Relaxed structures: In3GaN4

One point defect at a time was put into In3GaN4: N vacancy (site 2 of 4); N vacancy (site 4 of 4). The perfect cell has 32 atoms. Its lattice was held, and the atoms relaxed.

A neutral N vacancy (site 2 of 4) in In3GaN4 (P3m1), 32-atom cell, spin-polarized, relaxed in PBEsol (VASP):
{"group": "P3m1", "cell": {"a": 6.896, "c": 11.239}, "sites": [["Ga", "1a", 0, 0, 0.2463], ["Ga", "3d", 0.5002, 0.0004, 0.248], ["In", "1a", 0, 0, 0.746], ["In", "1c", "2/3", "1/3", 0.0096], ["In", "1c", "2/3", "1/3", 0.4892], ["In", "3d", 0.1596, 0.3192, 0.4921], ["In", "3d", 0.1667, 0.3334, 0.0084], ["In", "3d", 0.5005, 0.0011, 0.7485], ["N", "1a", 0, 0, 0.0746], ["N", "1c", "2/3", "1/3", 0.2958], ["N", "1c", "2/3", "1/3", 0.8178], ["N", "3d", 0.0007, 0.5004, 0.0759], ["N", "3d", 0.0018, 0.5009, 0.5565], ["N", "3d", 0.166, 0.332, 0.2973], ["N", "3d", 0.1661, 0.3322, 0.8154]]}

A neutral N vacancy (site 4 of 4) in In3GaN4 (P3m1), 32-atom cell, spin-polarized, relaxed in PBEsol (VASP):
{"group": "P3m1", "cell": {"a": 6.896, "c": 11.239}, "sites": [["Ga", "1b", "1/3", "2/3", 0.2474], ["Ga", "3d", 0.3331, 0.1666, 0.2467], ["In", "1a", 0, 0, 0.0054], ["In", "1a", 0, 0, 0.4885], ["In", "1b", "1/3", "2/3", 0.7482], ["In", "3d", 0.0009, 0.5005, 0.0082], ["In", "3d", 0.3203, 0.1601, 0.7516], ["In", "3d", 0.5003, 0.0006, 0.4908], ["N", "1a", 0, 0, 0.2951], ["N", "1b", "1/3", "2/3", 0.0756], ["N", "1b", "1/3", "2/3", 0.5571], ["N", "3d", 0.3318, 0.1659, 0.5597], ["N", "3d", 0.3323, 0.1662, 0.0738], ["N", "3d", 0.5004, 0.0007, 0.2959], ["N", "3d", 0.5007, 0.0015, 0.8162]]}
